Relaxed structures: TaMoSe4

One point defect at a time was put into TaMoSe4: Se vacancy (next to 3 Mo); Mo vacancy; H interstitial. The perfect cell has 24 atoms. Its lattice was held, and the atoms relaxed.

A neutral Se vacancy (next to 3 Mo) in TaMoSe4 (P-6m2), 24-atom cell, relaxed in rev-vdW-DF2 (Quantum ESPRESSO):
{"group": "P3m1", "cell": {"a": 6.753, "c": 12.971}, "sites": [["Mo", "1b", "1/3", "2/3", 0.5008], ["Mo", "3d", 0.3284, 0.1642, 0.4996], ["Se", "1a", 0, 0, 0.625], ["Se", "1b", "1/3", "2/3", 0.1322], ["Se", "1b", "1/3", "2/3", 0.8689], ["Se", "3d", 0.0022, 0.5011, 0.3735], ["Se", "3d", 0.3332, 0.1666, 0.8694], ["Se", "3d", 0.3336, 0.1668, 0.1318], ["Se", "3d", 0.5032, 0.0064, 0.6264], ["Ta", "1a", 0, 0, 0.0006], ["Ta", "3d", 0.0006, 0.5003, 0.0003]]}

A neutral Mo vacancy in TaMoSe4 (P-6m2), 24-atom cell, relaxed in rev-vdW-DF2 (Quantum ESPRESSO):
{"group": "P-6m2", "cell": {"a": 6.753, "c": 12.971}, "sites": [["Mo", "3k", 0.0039, 0.502, 0.5], ["Se", "2g", 0, 0, 0.1299], ["Se", "2i", "2/3", "1/3", 0.3738], ["Se", "6n", 0.1682, 0.3363, 0.3748], ["Se", "6n", 0.5003, 0.0007, 0.1319], ["Ta", "1e", "2/3", "1/3", 0], ["Ta", "3j", 0.1683, 0.3365, 0]]}

A neutral H interstitial in TaMoSe4 (P-6m2), 24-atom cell, relaxed in rev-vdW-DF2 (Quantum ESPRESSO):
{"group": "P-6m2", "cell": {"a": 6.753, "c": 12.971}, "sites": [["H", "1a", 0, 0, 0], ["Mo", "1f", "2/3", "1/3", 0.5], ["Mo", "3k", 0.1666, 0.3332, 0.5], ["Se", "2h", "1/3", "2/3", 0.3732], ["Se", "2i", "2/3", "1/3", 0.1286], ["Se", "6n", 0.1691, 0.3383, 0.1336], ["Se", "6n", 0.3333, 0.1667, 0.373], ["Ta", "1c", "1/3", "2/3", 0], ["Ta", "3j", 0.3252, 0.1626, 0]]}
